Cubic CsRbO from first principles

This crystal was derived from Rb2O (Fm-3m) by replacing 50% of the Rb by Cs in an ordered pattern.

Structure relaxed by PBEsol in the program VASP. Also run on that structure: G0W0@PBEsol (VASP). Relaxed separately: the machine-learned potential SevenNet-l3i5 and r2SCAN (VASP).

Computing times, on virtual CPUs of a shared server
Method | k-points | One run
PBEsol (VASP) | 7×7×7 | not given
r2SCAN (VASP) | 7×7×7 | not given
HSE06@PBE (GPAW) | 4×4×4 | 90 s on 2 CPUs
G0W0@PBEsol (VASP) | 3×3×3 | not given
SevenNet-l3i5 | n/a | under 1 s on 1 CPU
One run is the wall time to compute the 3-atom cell from scratch, at fixed geometry with those k-points, plus any analysis of its bands, orbitals and charges, which differs between methods.

The G0W0@PBEsol k-mesh misses a band edge, which was reached by a step of 0.17 eV along the PBEsol bands.

{"space_group": "F-43m (No. 216)", "abc_angstrom": [6.894, 6.894, 6.894], "angles": [90, 90, 90], "sites": [["O", "4a", 0, 0, 0], ["Rb", "4c", 0.25, 0.25, 0.25], ["Cs", "4d", 0.25, 0.25, 0.75]]}

Property | Method and value
Band gap (eV) | PBEsol gives 1.60, G0W0@PBEsol gives 2.72, r2SCAN gives 1.90
Formation energy (eV/atom) | PBEsol gives −0.994, SevenNet-l3i5 gives −0.887, r2SCAN gives −1.072
Volume per atom (Å³) | PBEsol gives 27.31, SevenNet-l3i5 gives 29.41, r2SCAN gives 28.39
Mean static permittivity | PBEsol gives 12.9
Bulk modulus (GPa) | PBEsol gives 26
Harmonic-mean electron mass (m_e) | PBEsol gives 0.334, r2SCAN gives 0.359
Harmonic-mean hole mass (m_e) | PBEsol gives 2.33, r2SCAN gives 2.69
Mean electronic permittivity | PBEsol gives 4.06
Shear modulus (GPa) | PBEsol gives 6

In PBEsol the gap is indirect; the valence edge is mainly O p; the conduction edge is mainly Cs s and Rb s.

At 0 K, PBEsol finds no imaginary vibration at the zone centre, though PBEsol in the program ABINIT finds almost no stiffness against one strain.